Relaxed structures: Sr2TiTaO6

One point defect at a time was put into Sr2TiTaO6: Ti vacancy; Sr-on-Ti antisite; Ti-on-Ta antisite. The perfect cell has 40 atoms. Its lattice was held, and the atoms relaxed.

Sr2TiTaO6 (Fm-3m), relaxed in r2SCAN+SOC:
{"group": "Fm-3m", "cell": {"a": 7.947}, "sites": [["O", "24e", 0, 0, 0.2496], ["Sr", "8c", 0.25, 0.25, 0.25], ["Ta", "4b", 0, 0, 0.5], ["Ti", "4a", 0, 0, 0]]}

A neutral Ti vacancy in Sr2TiTaO6 (Fm-3m), 40-atom cell, relaxed in r2SCAN:
{"group": "Pm-3m", "cell": {"a": 7.949}, "sites": [["O", "6e", 0, 0, 0.2611], ["O", "6f", 0.2486, 0.5, 0.5], ["O", "12h", 0, 0.2536, 0.5], ["Sr", "8g", 0.2315, 0.2315, 0.2315], ["Ta", "1b", 0.5, 0.5, 0.5], ["Ta", "3d", 0, 0, 0.5], ["Ti", "3c", 0, 0.5, 0.5]]}

A neutral Ti vacancy in Sr2TiTaO6 (Fm-3m), 40-atom cell, relaxed in PBEsol:
{"group": "Pm-3m", "cell": {"a": 7.917}, "sites": [["O", "6e", 0, 0, 0.2594], ["O", "6f", 0.2481, 0.5, 0.5], ["O", "12h", 0, 0.2536, 0.5], ["Sr", "8g", 0.2308, 0.2308, 0.2308], ["Ta", "1b", 0.5, 0.5, 0.5], ["Ta", "3d", 0, 0, 0.5], ["Ti", "3c", 0, 0.5, 0.5]]}

A neutral Ti vacancy in Sr2TiTaO6 (Fm-3m), 40-atom cell, relaxed in r2SCAN+SOC:
{"group": "Pm-3m", "cell": {"a": 7.947}, "sites": [["O", "6e", 0, 0, 0.2612], ["O", "6f", 0.2487, 0.5, 0.5], ["O", "12h", 0, 0.2536, 0.5], ["Sr", "8g", 0.2315, 0.2315, 0.2315], ["Ta", "1b", 0.5, 0.5, 0.5], ["Ta", "3d", 0, 0, 0.5], ["Ti", "3c", 0, 0.5, 0.5]]}

A neutral Sr-on-Ti antisite in Sr2TiTaO6 (Fm-3m), 40-atom cell, relaxed in r2SCAN:
{"group": "Pm-3m", "cell": {"a": 7.949}, "sites": [["O", "6e", 0, 0, 0.2685], ["O", "6f", 0.2501, 0.5, 0.5], ["O", "12h", 0, 0.2534, 0.5], ["Sr", "1a", 0, 0, 0], ["Sr", "8g", 0.2511, 0.2511, 0.2511], ["Ta", "1b", 0.5, 0.5, 0.5], ["Ta", "3d", 0, 0, 0.5], ["Ti", "3c", 0, 0.5, 0.5]]}

A neutral Sr-on-Ti antisite in Sr2TiTaO6 (Fm-3m), 40-atom cell, relaxed in PBEsol:
{"group": "Pm-3m", "cell": {"a": 7.917}, "sites": [["O", "6e", 0, 0, 0.2676], ["O", "6f", 0.2494, 0.5, 0.5], ["O", "12h", 0, 0.2538, 0.5], ["Sr", "1a", 0, 0, 0], ["Sr", "8g", 0.2512, 0.2512, 0.2512], ["Ta", "1b", 0.5, 0.5, 0.5], ["Ta", "3d", 0, 0, 0.5], ["Ti", "3c", 0, 0.5, 0.5]]}

A neutral Sr-on-Ti antisite in Sr2TiTaO6 (Fm-3m), 40-atom cell, relaxed in r2SCAN+SOC:
{"group": "Pm-3m", "cell": {"a": 7.947}, "sites": [["O", "6e", 0, 0, 0.2686], ["O", "6f", 0.2501, 0.5, 0.5], ["O", "12h", 0, 0.2534, 0.5], ["Sr", "1a", 0, 0, 0], ["Sr", "8g", 0.2511, 0.2511, 0.2511], ["Ta", "1b", 0.5, 0.5, 0.5], ["Ta", "3d", 0, 0, 0.5], ["Ti", "3c", 0, 0.5, 0.5]]}

A neutral Ti-on-Ta antisite in Sr2TiTaO6 (Fm-3m), 40-atom cell, relaxed in r2SCAN:
{"group": "Pm-3m", "cell": {"a": 7.949}, "sites": [["O", "6e", 0, 0, 0.2499], ["O", "6f", 0.249, 0.5, 0.5], ["O", "12h", 0, 0.2502, 0.5], ["Sr", "8g", 0.2554, 0.2554, 0.2554], ["Ta", "3d", 0, 0, 0.5], ["Ti", "1a", 0, 0, 0], ["Ti", "1b", 0.5, 0.5, 0.5], ["Ti", "3c", 0, 0.5, 0.5]]}

A neutral Ti-on-Ta antisite in Sr2TiTaO6 (Fm-3m), 40-atom cell, relaxed in PBEsol:
{"group": "Pm-3m", "cell": {"a": 7.917}, "sites": [["O", "6e", 0, 0, 0.2494], ["O", "6f", 0.2491, 0.5, 0.5], ["O", "12h", 0, 0.2509, 0.5], ["Sr", "8g", 0.2556, 0.2556, 0.2556], ["Ta", "3d", 0, 0, 0.5], ["Ti", "1a", 0, 0, 0], ["Ti", "1b", 0.5, 0.5, 0.5], ["Ti", "3c", 0, 0.5, 0.5]]}

A neutral Ti-on-Ta antisite in Sr2TiTaO6 (Fm-3m), 40-atom cell, relaxed in r2SCAN+SOC:
{"group": "Pm-3m", "cell": {"a": 7.947}, "sites": [["O", "6e", 0, 0, 0.2499], ["O", "6f", 0.249, 0.5, 0.5], ["O", "12h", 0, 0.2502, 0.5], ["Sr", "8g", 0.2554, 0.2554, 0.2554], ["Ta", "3d", 0, 0, 0.5], ["Ti", "1a", 0, 0, 0], ["Ti", "1b", 0.5, 0.5, 0.5], ["Ti", "3c", 0, 0.5, 0.5]]}
